Relaxed structures: Sn3S2Se4

Sheets with different numbers of (001) layers were taken from layered Sn3S2Se4, stacked as in the bulk. Indices refer to the conventional cell of the ordered crystal (Cm). On the hexagonal axes of the simpler crystal in which S and Se aren't told apart, (001) is of the type {0001}. Each sheet stands free in vacuum, and its atoms and in-plane lattice relaxed.

A sheet of Sn3S2Se4 (Cm), 2 layers, relaxed in PBE+D3(BJ) (VASP):
18
Lattice="9.9842 -0.0001 0 -0.7151 3.7106 0 0 0 22.1708" pbc="T T F"
Se 2.139 0.412 6.504
Se 8.557 1.649 6.492
Se 4.992 2.886 6.482
Sn 6.414 1.236 8.102
Sn 2.874 2.478 8.106
Sn 9.252 3.707 8.107
S 4.308 0.83 9.559
S 7.106 3.294 9.555
Se 0.713 2.062 9.725
Se 2.146 0.414 12.491
Se 8.548 1.647 12.456
Se 4.98 2.884 12.453
Sn 6.407 1.235 14.065
Sn 2.875 2.478 14.097
Sn 9.244 3.706 14.073
S 4.311 0.831 15.542
S 7.104 3.293 15.516
Se 0.699 2.059 15.698
